Trigonal Ag4Sn from first principles

Ag4Sn was derived from Cu4Sn (R-3m; itself made from Ag4In by substitution) by replacing Cu by Ag.

Method
The geometry is from PBEsol (VASP, 500 eV cutoff) under symmetry constraints. Values from the hybrid HSE06 (our DFT code), the machine-learned potential PET-OMat-S and r2SCAN (our DFT code) follow a separate relaxation.

Computing times, on virtual CPUs of a shared AMD EPYC server
Method | k-points | One run
PBEsol (VASP) | 14×14×14 | not given
TM (VASP) | 14×14×14 | not given
r2SCAN (our DFT code) | 14×14×14 | 63 s on 1 CPU
HSE06 (our DFT code) | 11×11×11 | 37 s on 16 CPUs
RPA@r2SCAN (VASP) | n/a | not given
PET-OMat-S | n/a | under 1 s on 1 CPU
One run is the wall time to compute the 5-atom cell from scratch, at fixed geometry with those k-points, plus any analysis of its bands, orbitals and charges, which differs between methods. The RPA's time for a cell covers about twenty starts of its program, on the primitive cell and several k-meshes, which count as one run.

HSE06 tends to make a metal's bands too wide and its moments too large, so a GGA is often nearer to measurement. The density of states is a broadened average over interpolated bands, and can be 20% or more from the value at the Fermi level itself.

Structure
The crystal is trigonal (R-3m). Its primitive cell in POSCAR format:
Ag4Sn
1.0
3.0007 0 0
-1.5003 -2.5987 0
0 1.7324 -11.7592
Ag Sn
4 1
Direct
0.4043 0.8087 0.213
0.8015 0.603 0.4045
0.1985 0.397 0.5955
0.5957 0.1913 0.787
0 0 0

Properties
Property | PBEsol | HSE06 | PET-OMat-S | r2SCAN
Formation energy (eV/atom) | 0.063 | 0.066 | 0.053 | 0.107
Volume per atom (Å³) | 18.34 | 19.43 | 19.61 | 19.07
Bulk modulus (GPa) | n/a | n/a | 73 | 84
Density of states at E_F (states/eV per atom) | 0.30 | 0.20 | n/a | 0.30
Shear modulus (GPa) | n/a | n/a | 13 | 25
Debye temperature from elasticity (K) | n/a | n/a | 149 | 204
Highest phonon at Γ (cm⁻¹) | n/a | n/a | 153 | 160

It has no band gap in PBEsol. It has none in HSE06 either.

Experiment
A sample of this composition has been made, with a cell that fits P63/mmc (quoted by Mahayri et al., 2022).

Stability
At 0 K, r2SCAN finds no imaginary vibration at the zone centre. In PBEsol it is unstable against its elements. The RPA's numerical error is about 5 meV per atom in a crystal with a clear gap and 15 in one without, or at times three times that, so it doesn't resolve smaller differences. In RPA@r2SCAN (VASP), at the PBEsol geometry and so with some strain energy, this crystal's formation energy from the elements is 0.075 eV/atom.